Relaxed structures: Al7Te10

In Al7Te10, one Al atom in 14 (site 3 of 3) was replaced by Si or Zn. All runs used one cell of 34 atoms, in which the atoms and the lattice relaxed.

Si substituting for Al (site 3 of 3) in Al7Te10 (R32), 1 in 14, spin-polarized, relaxed in PBEsol (GPAW):
{"group": "R3", "cell": {"a": 14.41, "c": 17.681}, "sites": [["Al", "3a", 0, 0, 0.4347], ["Al", "9b", 0.0787, 0.744, 0.5819], ["Al", "9b", 0.0815, 0.7447, 0.0853], ["Al", "9b", 0.0833, 0.887, 0.7668], ["Al", "9b", 0.1935, 0.113, 0.232], ["Si", "3a", 0, 0, 0.5787], ["Te", "3a", 0, 0, 0.1694], ["Te", "3a", 0, 0, 0.8266], ["Te", "9b", 0.0069, 0.8351, 0.9994], ["Te", "9b", 0.0328, 0.5656, 0.8975], ["Te", "9b", 0.0562, 0.2, 0.6237], ["Te", "9b", 0.0779, 0.3363, 0.8317], ["Te", "9b", 0.1342, 0.7666, 0.4362], ["Te", "9b", 0.191, 0.053, 0.3757]]}

Zn substituting for Al (site 3 of 3) in Al7Te10 (R32), 1 in 14, relaxed in PBEsol (GPAW):
{"group": "R3", "cell": {"a": 14.407, "c": 17.78}, "sites": [["Al", "3a", 0, 0, 0.4327], ["Al", "9b", 0.0078, 0.5898, 0.2507], ["Al", "9b", 0.0741, 0.8828, 0.7679], ["Al", "9b", 0.0834, 0.7418, 0.0844], ["Al", "9b", 0.1913, 0.1191, 0.2293], ["Te", "3a", 0, 0, 0.1647], ["Te", "3a", 0, 0, 0.8336], ["Te", "9b", 0.0006, 0.4192, 0.5008], ["Te", "9b", 0.0025, 0.829, 0.0003], ["Te", "9b", 0.0275, 0.5585, 0.8955], ["Te", "9b", 0.0534, 0.1904, 0.6289], ["Te", "9b", 0.1364, 0.7739, 0.439], ["Te", "9b", 0.1901, 0.0539, 0.3693], ["Zn", "3a", 0, 0, 0.5708]]}
